Relaxed structures: BaIrGa2

Films of BaIrGa2 with (10-10) faces were cut to different thicknesses. Each has the bulk's composition, and bare surfaces. Indices refer to the conventional cell of the ordered crystal (P63/mmc). The in-plane lattice was held at the bulk's, and all atoms relaxed.

BaIrGa2 (P63/mmc), relaxed in r2SCAN+D3(BJ)-ATM+SOC:
{"group": "P6_3/mmc", "cell": {"a": 4.286, "c": 11.767}, "sites": [["Ba", "2c", "1/3", "2/3", 0.25], ["Ga", "4f", "1/3", "2/3", 0.5497], ["Ir", "2a", 0, 0, 0]]}

The (10-10) surface of BaIrGa2 (P63/mmc), 3.7 Å film, relaxed in r2SCAN:
8
Lattice="4.2968 0 0 0 11.8498 0 0 0 15.4693" pbc="T T F"
Ga 0 6.246 6.478
Ga 0 11.529 6.478
Ba 0 2.962 7.031
Ir 2.148 0 7.735
Ir 2.148 5.925 7.735
Ba 0 8.887 8.439
Ga 0 0.321 8.991
Ga 0 5.604 8.991

The (10-10) surface of BaIrGa2 (P63/mmc), 3.7 Å film, relaxed in PBEsol:
8
Lattice="4.2727 0 0 0 11.6343 0 0 0 15.4693" pbc="T T F"
Ga 0 6.104 6.443
Ga 0 11.347 6.443
Ba 0 2.909 7.124
Ir 2.136 0 7.735
Ir 2.136 5.817 7.735
Ba 0 8.726 8.345
Ga 0 0.287 9.026
Ga 0 5.53 9.026

The (10-10) surface of BaIrGa2 (P63/mmc), 3.7 Å film, relaxed in r2SCAN+D3(BJ)-ATM+SOC:
8
Lattice="4.2863 0 0 0 11.7678 0 0 0 15.4693" pbc="T T F"
Ga 0 6.238 6.488
Ga 0 11.414 6.488
Ba 0 2.942 6.956
Ir 2.143 0 7.735
Ir 2.143 5.884 7.735
Ba 0 8.826 8.513
Ga 0 0.354 8.981
Ga 0 5.53 8.981

The (10-10) surface of BaIrGa2 (P63/mmc), 7.4 Å film, relaxed in r2SCAN:
16
Lattice="4.2968 0 0 0 11.8498 0 0 0 19.1733" pbc="T T F"
Ga 0 6.154 6.578
Ga 0 11.621 6.578
Ba 0 2.962 6.669
Ir 2.148 0.143 7.661
Ir 2.148 5.782 7.661
Ba 0 8.887 8.512
Ga 0 0.631 9.13
Ga 0 5.294 9.13
Ga 2.148 6.556 10.043
Ga 2.148 11.218 10.043
Ba 2.148 2.962 10.661
Ir 0 6.068 11.512
Ir 0 11.707 11.512
Ba 2.148 8.887 12.504
Ga 2.148 0.229 12.595
Ga 2.148 5.696 12.595

The (10-10) surface of BaIrGa2 (P63/mmc), 7.4 Å film, relaxed in PBEsol:
16
Lattice="4.2727 0 0 0 11.6343 0 0 0 19.1733" pbc="T T F"
Ga 0 6.105 6.647
Ga 0 11.347 6.647
Ba 0 2.909 6.722
Ir 2.136 0.252 7.716
Ir 2.136 5.565 7.716
Ba 0 8.726 8.621
Ga 0 0.748 9.17
Ga 0 5.069 9.17
Ga 2.136 6.565 10.004
Ga 2.136 10.887 10.004
Ba 2.136 2.909 10.552
Ir 0 6.069 11.458
Ir 0 11.382 11.458
Ga 2.136 0.288 12.527
Ga 2.136 5.529 12.527
Ba 2.136 8.726 12.451

The (10-10) surface of BaIrGa2 (P63/mmc), 7.4 Å film, relaxed in r2SCAN+D3(BJ)-ATM+SOC:
16
Lattice="4.2863 0 0 0 11.7678 0 0 0 19.1733" pbc="T T F"
Ga 0 6.129 6.59
Ga 0 11.523 6.59
Ba 0 2.942 6.671
Ir 2.143 0.157 7.67
Ir 2.143 5.727 7.67
Ba 0 8.826 8.533
Ga 0 0.647 9.136
Ga 0 5.237 9.136
Ga 2.143 6.531 10.037
Ga 2.143 11.121 10.037
Ba 2.143 2.942 10.64
Ir 0 6.041 11.503
Ir 0 11.611 11.503
Ba 2.143 8.826 12.502
Ga 2.143 0.245 12.583
Ga 2.143 5.639 12.583

The (10-10) surface of BaIrGa2 (P63/mmc), 11.1 Å film, relaxed in r2SCAN:
24
Lattice="4.2968 0 0 0 11.8498 0 0 0 22.8773" pbc="T T F"
Ba 0 2.962 6.497
Ga 0 6.211 6.573
Ga 0 11.564 6.573
Ir 2.148 0.177 7.682
Ir 2.148 5.748 7.682
Ba 0 8.887 8.605
Ga 0 0.654 9.041
Ga 0 5.271 9.041
Ga 2.148 6.506 10.137
Ga 2.148 11.268 10.137
Ba 2.148 2.962 10.357
Ir 0 0 11.439
Ir 0 5.925 11.439
Ba 2.148 8.887 12.521
Ga 2.148 0.581 12.741
Ga 2.148 5.344 12.741
Ga 0 6.579 13.837
Ga 0 11.195 13.837
Ba 0 2.962 14.272
Ir 2.148 6.102 15.195
Ir 2.148 11.673 15.195
Ga 0 0.286 16.305
Ga 0 5.639 16.305
Ba 0 8.887 16.38

The (10-10) surface of BaIrGa2 (P63/mmc), 11.1 Å film, relaxed in PBEsol:
24
Lattice="4.2727 0 0 0 11.6343 0 0 0 22.8773" pbc="T T F"
Ba 0 2.909 6.563
Ga 0 6.14 6.592
Ga 0 11.311 6.592
Ir 2.136 0.187 7.699
Ir 2.136 5.63 7.699
Ba 0 8.726 8.677
Ga 0 0.694 9.051
Ga 0 5.123 9.051
Ga 2.136 6.414 10.138
Ga 2.136 11.038 10.138
Ba 2.136 2.909 10.37
Ir 0 0 11.439
Ir 0 5.817 11.439
Ba 2.136 8.726 12.507
Ga 2.136 0.596 12.739
Ga 2.136 5.221 12.739
Ga 0 6.511 13.826
Ga 0 10.94 13.826
Ba 0 2.909 14.2
Ir 2.136 6.004 15.179
Ir 2.136 11.448 15.179
Ga 0 0.323 16.286
Ga 0 5.494 16.286
Ba 0 8.726 16.314

The (10-10) surface of BaIrGa2 (P63/mmc), 11.1 Å film, relaxed in r2SCAN+D3(BJ)-ATM+SOC:
24
Lattice="4.2863 0 0 0 11.7678 0 0 0 22.8773" pbc="T T F"
Ba 0 2.942 6.499
Ga 0 6.186 6.58
Ga 0 11.466 6.58
Ir 2.143 0.175 7.682
Ir 2.143 5.709 7.682
Ba 0 8.826 8.628
Ga 0 0.659 9.043
Ga 0 5.224 9.043
Ga 2.143 6.459 10.134
Ga 2.143 11.193 10.134
Ba 2.143 2.942 10.358
Ir 0 0 11.439
Ir 0 5.884 11.439
Ba 2.143 8.826 12.52
Ga 2.143 0.575 12.743
Ga 2.143 5.309 12.743
Ga 0 6.543 13.834
Ga 0 11.108 13.834
Ba 0 2.942 14.25
Ir 2.143 6.059 15.196
Ir 2.143 11.593 15.196
Ga 0 0.302 16.297
Ga 0 5.582 16.297
Ba 0 8.826 16.378
